Relaxed structures: Zn2STe

Biaxial strain was applied to Zn2STe in the (001) plane. Positive strain is tensile. The atoms and the rest of the lattice relaxed, so that the only stress is the imposed one.

Zn2STe (P-4m2), -1% biaxial strain in the (001) plane, relaxed in PBE (VASP):
{"group": "P-4m2", "cell": {"a": 4.08, "c": 5.862}, "sites": [["S", "1a", 0, 0, 0], ["Te", "1c", 0.5, 0.5, 0.5], ["Zn", "2g", 0, 0.5, 0.2196]]}

Zn2STe (P-4m2), -2% biaxial strain in the (001) plane, relaxed in PBE (VASP):
{"group": "P-4m2", "cell": {"a": 4.039, "c": 5.924}, "sites": [["S", "1a", 0, 0, 0], ["Te", "1c", 0.5, 0.5, 0.5], ["Zn", "2g", 0, 0.5, 0.2195]]}

Zn2STe (P-4m2), -3% biaxial strain in the (001) plane, relaxed in PBE (VASP):
{"group": "P-4m2", "cell": {"a": 3.998, "c": 5.986}, "sites": [["S", "1a", 0, 0, 0], ["Te", "1c", 0.5, 0.5, 0.5], ["Zn", "2g", 0, 0.5, 0.2196]]}

Zn2STe (P-4m2), -3% biaxial strain in the (001) plane, other dimensions held, relaxed in PBE (VASP):
{"group": "P-4m2", "cell": {"a": 3.998, "c": 5.797}, "sites": [["S", "1a", 0, 0, 0], ["Te", "1c", 0.5, 0.5, 0.5], ["Zn", "2g", 0, 0.5, 0.2185]]}
